Relaxed structures: ZrSi2C3

In ZrSi2C3, every Zr atom was replaced by Ti or Hf. Each began in the structure of ZrSi2C3, and the atoms and the lattice relaxed within its symmetry.

ZrSi2C3 (Pmm2), relaxed in MS-B86bl (VASP):
{"group": "Pmm2", "cell": {"a": 3.234, "b": 9.841, "c": 4.663}, "sites": [["C", "1a", 0, 0, 0.9818], ["C", "1d", 0.5, 0.5, 0.474], ["C", "2g", 0, 0.3535, 0.9708], ["C", "2h", 0.5, 0.1699, 0.5543], ["Si", "1b", 0, 0.5, 0.2338], ["Si", "1c", 0.5, 0, 0.7641], ["Si", "2h", 0.5, 0.3438, 0.7447], ["Zr", "2g", 0, 0.1762, 0.2533]]}

TiSi2C3 (Pmm2), relaxed in MS-B86bl (VASP):
{"group": "Pmm2", "cell": {"a": 3.16, "b": 9.546, "c": 4.539}, "sites": [["C", "1a", 0, 0, 0.9855], ["C", "1d", 0.5, 0.5, 0.4889], ["C", "2g", 0, 0.3448, 0.9857], ["C", "2h", 0.5, 0.1688, 0.5282], ["Si", "1b", 0, 0.5, 0.2464], ["Si", "1c", 0.5, 0, 0.754], ["Si", "2h", 0.5, 0.3388, 0.7484], ["Ti", "2g", 0, 0.1706, 0.2502]]}

HfSi2C3 (Pmm2), relaxed in PBEsol (VASP):
{"group": "Pmm2", "cell": {"a": 3.21, "b": 9.751, "c": 4.613}, "sites": [["C", "1a", 0, 0, 0.9821], ["C", "1d", 0.5, 0.5, 0.4779], ["C", "2g", 0, 0.3519, 0.9744], ["C", "2h", 0.5, 0.17, 0.5486], ["Hf", "2g", 0, 0.1753, 0.252], ["Si", "1b", 0, 0.5, 0.238], ["Si", "1c", 0.5, 0, 0.7612], ["Si", "2h", 0.5, 0.3429, 0.7455]]}

HfSi2C3 (Pmm2), relaxed in r2SCAN (VASP):
{"group": "Pmm2", "cell": {"a": 3.217, "b": 9.767, "c": 4.619}, "sites": [["C", "1a", 0, 0, 0.9822], ["C", "1d", 0.5, 0.5, 0.4772], ["C", "2g", 0, 0.3519, 0.9741], ["C", "2h", 0.5, 0.1699, 0.549], ["Hf", "2g", 0, 0.1752, 0.2528], ["Si", "1b", 0, 0.5, 0.2356], ["Si", "1c", 0.5, 0, 0.762], ["Si", "2h", 0.5, 0.3428, 0.7456]]}

HfSi2C3 (Pmm2), relaxed in MS-B86bl (VASP):
{"group": "Pmm2", "cell": {"a": 3.226, "b": 9.797, "c": 4.638}, "sites": [["C", "1a", 0, 0, 0.9827], ["C", "1d", 0.5, 0.5, 0.477], ["C", "2g", 0, 0.3518, 0.9743], ["C", "2h", 0.5, 0.1699, 0.5487], ["Hf", "2g", 0, 0.1752, 0.2527], ["Si", "1b", 0, 0.5, 0.2362], ["Si", "1c", 0.5, 0, 0.7619], ["Si", "2h", 0.5, 0.3429, 0.7454]]}

TiSi2C3 (Pmm2), held on the lattice of ZrSi2C3, relaxed in HSE06 (VASP):
{"group": "Pmm2", "cell": {"a": 3.217, "b": 9.789, "c": 4.634}, "sites": [["C", "1a", 0, 0, 0.9878], ["C", "1d", 0.5, 0.5, 0.4891], ["C", "2g", 0, 0.3438, 0.9874], ["C", "2h", 0.5, 0.1687, 0.5253], ["Si", "1b", 0, 0.5, 0.244], ["Si", "1c", 0.5, 0, 0.7548], ["Si", "2h", 0.5, 0.3388, 0.7484], ["Ti", "2g", 0, 0.1703, 0.251]]}

TiSi2C3 (Pmm2), held on the lattice of ZrSi2C3, relaxed in MS-B86bl (VASP):
{"group": "Pmm2", "cell": {"a": 3.234, "b": 9.842, "c": 4.663}, "sites": [["C", "1a", 0, 0, 0.9869], ["C", "1d", 0.5, 0.5, 0.4879], ["C", "2g", 0, 0.3446, 0.9864], ["C", "2h", 0.5, 0.1688, 0.5276], ["Si", "1b", 0, 0.5, 0.2437], ["Si", "1c", 0.5, 0, 0.7551], ["Si", "2h", 0.5, 0.339, 0.7483], ["Ti", "2g", 0, 0.1705, 0.2509]]}
